Relaxed structures: Hf2Al

The amount of Si in Hf2Al was varied, by putting it in place of one Al atom in cells of 24 and 12 atoms. In each cell the atoms and the lattice relaxed.

Hf2Al (I4/mcm), relaxed in r2SCAN (our DFT code):
{"group": "I4/mcm", "cell": {"a": 6.804, "c": 5.242}, "sites": [["Al", "4a", 0, 0, 0.25], ["Hf", "8h", 0.1515, 0.3485, 0.5]]}

Hf2Al (I4/mcm), relaxed in mBEEF (VASP):
{"group": "I4/mcm", "cell": {"a": 6.754, "c": 5.183}, "sites": [["Al", "4a", 0, 0, 0.25], ["Hf", "8h", 0.1505, 0.3495, 0.5]]}

Hf2Al (I4/mcm), relaxed in r2SCAN+SOC (our DFT code):
{"group": "I4/mcm", "cell": {"a": 6.808, "c": 5.223}, "sites": [["Al", "4a", 0, 0, 0.25], ["Hf", "8h", 0.1513, 0.3487, 0.5]]}

Hf2Al (I4/mcm), relaxed in HSE06 (our DFT code):
{"group": "I4/mcm", "cell": {"a": 6.864, "c": 5.221}, "sites": [["Al", "4a", 0, 0, 0.25], ["Hf", "8h", 0.1508, 0.3492, 0.5]]}

Hf2Al (I4/mcm), relaxed in vdW-DF-cx (SIESTA):
{"group": "I4/mcm", "cell": {"a": 6.776, "c": 5.212}, "sites": [["Al", "4a", 0, 0, 0.25], ["Hf", "8h", 0.1511, 0.3489, 0.5]]}

Si substituting for Al in Hf2Al (I4/mcm), 12.5% Si, relaxed in r2SCAN (our DFT code):
{"group": "I422", "cell": {"a": 9.574, "c": 10.477}, "sites": [["Al", "2b", 0, 0, 0.5], ["Al", "4c", 0, 0.5, 0], ["Al", "4d", 0, 0.5, 0.25], ["Al", "4e", 0, 0, 0.2503], ["Hf", "16k", 0.0959, 0.2466, 0.8761], ["Hf", "16k", 0.0996, 0.2503, 0.3752], ["Si", "2a", 0, 0, 0]]}

Si substituting for Al in Hf2Al (I4/mcm), 12.5% Si, relaxed in PBEsol (our DFT code):
{"group": "I422", "cell": {"a": 9.498, "c": 10.412}, "sites": [["Al", "2b", 0, 0, 0.5], ["Al", "4c", 0, 0.5, 0], ["Al", "4d", 0, 0.5, 0.25], ["Al", "4e", 0, 0, 0.2503], ["Hf", "16k", 0.0961, 0.2465, 0.8767], ["Hf", "16k", 0.0998, 0.2502, 0.3754], ["Si", "2a", 0, 0, 0]]}

Si substituting for Al in Hf2Al (I4/mcm), 12.5% Si, relaxed in mBEEF (VASP):
{"group": "I422", "cell": {"a": 9.491, "c": 10.386}, "sites": [["Al", "2b", 0, 0, 0.5], ["Al", "4c", 0, 0.5, 0], ["Al", "4d", 0, 0.5, 0.25], ["Al", "4e", 0, 0, 0.25], ["Hf", "16k", 0.0967, 0.2464, 0.8767], ["Hf", "16k", 0.1006, 0.2502, 0.3754], ["Si", "2a", 0, 0, 0]]}

Si substituting for Al in Hf2Al (I4/mcm), 12.5% Si, relaxed in r2SCAN+SOC (our DFT code):
{"group": "I422", "cell": {"a": 9.566, "c": 10.463}, "sites": [["Al", "2b", 0, 0, 0.5], ["Al", "4c", 0, 0.5, 0], ["Al", "4d", 0, 0.5, 0.25], ["Al", "4e", 0, 0, 0.2502], ["Hf", "16k", 0.096, 0.2465, 0.8761], ["Hf", "16k", 0.0998, 0.2504, 0.3753], ["Si", "2a", 0, 0, 0]]}

Si substituting for Al in Hf2Al (I4/mcm), 12.5% Si, relaxed in HSE06 (our DFT code):
{"group": "I422", "cell": {"a": 9.641, "c": 10.456}, "sites": [["Al", "2b", 0, 0, 0.5], ["Al", "4c", 0, 0.5, 0], ["Al", "4d", 0, 0.5, 0.25], ["Al", "4e", 0, 0, 0.2501], ["Hf", "16k", 0.0963, 0.2464, 0.8755], ["Hf", "16k", 0.1003, 0.2505, 0.3755], ["Si", "2a", 0, 0, 0]]}

Si substituting for Al in Hf2Al (I4/mcm), 12.5% Si, relaxed in vdW-DF-cx (SIESTA):
{"group": "I422", "cell": {"a": 9.524, "c": 10.444}, "sites": [["Al", "2b", 0, 0, 0.5], ["Al", "4c", 0, 0.5, 0], ["Al", "4d", 0, 0.5, 0.25], ["Al", "4e", 0, 0, 0.2502], ["Hf", "16k", 0.0962, 0.2467, 0.8765], ["Hf", "16k", 0.0999, 0.2502, 0.3752], ["Si", "2a", 0, 0, 0]]}

Si substituting for Al in Hf2Al (I4/mcm), 25% Si, relaxed in r2SCAN (our DFT code):
{"group": "P422", "cell": {"a": 6.734, "c": 5.237}, "sites": [["Al", "1a", 0, 0, 0], ["Al", "1c", 0.5, 0.5, 0], ["Al", "1d", 0.5, 0.5, 0.5], ["Hf", "8p", 0.1503, 0.3444, 0.7466], ["Si", "1b", 0, 0, 0.5]]}

Si substituting for Al in Hf2Al (I4/mcm), 25% Si, relaxed in PBEsol (our DFT code):
{"group": "P422", "cell": {"a": 6.672, "c": 5.217}, "sites": [["Al", "1a", 0, 0, 0], ["Al", "1c", 0.5, 0.5, 0], ["Al", "1d", 0.5, 0.5, 0.5], ["Hf", "8p", 0.1498, 0.3441, 0.7457], ["Si", "1b", 0, 0, 0.5]]}

Si substituting for Al in Hf2Al (I4/mcm), 25% Si, relaxed in mBEEF (VASP):
{"group": "P422", "cell": {"a": 6.67, "c": 5.198}, "sites": [["Al", "1a", 0, 0, 0], ["Al", "1c", 0.5, 0.5, 0], ["Al", "1d", 0.5, 0.5, 0.5], ["Hf", "8p", 0.1491, 0.3449, 0.746], ["Si", "1b", 0, 0, 0.5]]}

Si substituting for Al in Hf2Al (I4/mcm), 25% Si, relaxed in r2SCAN+SOC (our DFT code):
{"group": "P422", "cell": {"a": 6.727, "c": 5.23}, "sites": [["Al", "1a", 0, 0, 0], ["Al", "1c", 0.5, 0.5, 0], ["Al", "1d", 0.5, 0.5, 0.5], ["Hf", "8p", 0.1502, 0.3445, 0.7468], ["Si", "1b", 0, 0, 0.5]]}

Si substituting for Al in Hf2Al (I4/mcm), 25% Si, relaxed in HSE06 (our DFT code):
{"group": "P422", "cell": {"a": 6.779, "c": 5.227}, "sites": [["Al", "1a", 0, 0, 0], ["Al", "1c", 0.5, 0.5, 0], ["Al", "1d", 0.5, 0.5, 0.5], ["Hf", "8p", 0.1499, 0.345, 0.7478], ["Si", "1b", 0, 0, 0.5]]}

Si substituting for Al in Hf2Al (I4/mcm), 25% Si, relaxed in vdW-DF-cx (SIESTA):
{"group": "P422", "cell": {"a": 6.694, "c": 5.228}, "sites": [["Al", "1a", 0, 0, 0], ["Al", "1c", 0.5, 0.5, 0], ["Al", "1d", 0.5, 0.5, 0.5], ["Hf", "8p", 0.1497, 0.3444, 0.7461], ["Si", "1b", 0, 0, 0.5]]}
